Relaxed structures: TiNi2Pd

In TiNi2Pd, every Pd atom was replaced by Co, Pt or Au. Each began in the structure of TiNi2Pd, and the atoms and the lattice relaxed within its symmetry.

TiNi2Pd (P4/mmm), relaxed in mBEEF (VASP):
{"group": "P4/mmm", "cell": {"a": 3.7, "c": 3.636}, "sites": [["Ni", "2e", 0, 0.5, 0.5], ["Pd", "1c", 0.5, 0.5, 0], ["Ti", "1a", 0, 0, 0]]}

TiCoNi2 (P4/mmm), spin-polarized, relaxed in mBEEF (VASP):
{"group": "P4/mmm", "cell": {"a": 3.512, "c": 3.66}, "sites": [["Co", "1c", 0.5, 0.5, 0], ["Ni", "2e", 0, 0.5, 0.5], ["Ti", "1a", 0, 0, 0]]}

TiNi2Pt (P4/mmm), relaxed in mBEEF (VASP):
{"group": "P4/mmm", "cell": {"a": 3.688, "c": 3.667}, "sites": [["Ni", "2e", 0, 0.5, 0.5], ["Pt", "1c", 0.5, 0.5, 0], ["Ti", "1a", 0, 0, 0]]}

TiNi2Au (P4/mmm), unstable to distortion according to a learned potential, relaxed in PBEsol (VASP):
{"group": "P4/mmm", "cell": {"a": 3.907, "c": 3.421}, "sites": [["Au", "1c", 0.5, 0.5, 0], ["Ni", "2e", 0, 0.5, 0.5], ["Ti", "1a", 0, 0, 0]]}

TiNi2Au (P4/mmm), unstable to distortion according to a learned potential, relaxed in mBEEF (VASP):
{"group": "P4/mmm", "cell": {"a": 3.888, "c": 3.454}, "sites": [["Au", "1c", 0.5, 0.5, 0], ["Ni", "2e", 0, 0.5, 0.5], ["Ti", "1a", 0, 0, 0]]}

TiCoNi2 (P4/mmm), held on the lattice of TiNi2Pd, spin-polarized, relaxed in r2SCAN (VASP):
{"group": "P4/mmm", "cell": {"a": 3.713, "c": 3.654}, "sites": [["Co", "1c", 0.5, 0.5, 0], ["Ni", "2e", 0, 0.5, 0.5], ["Ti", "1a", 0, 0, 0]]}

TiCoNi2 (P4/mmm), held on the lattice of TiNi2Pd, spin-polarized, relaxed in PBEsol (VASP):
{"group": "P4/mmm", "cell": {"a": 3.689, "c": 3.635}, "sites": [["Co", "1c", 0.5, 0.5, 0], ["Ni", "2e", 0, 0.5, 0.5], ["Ti", "1a", 0, 0, 0]]}
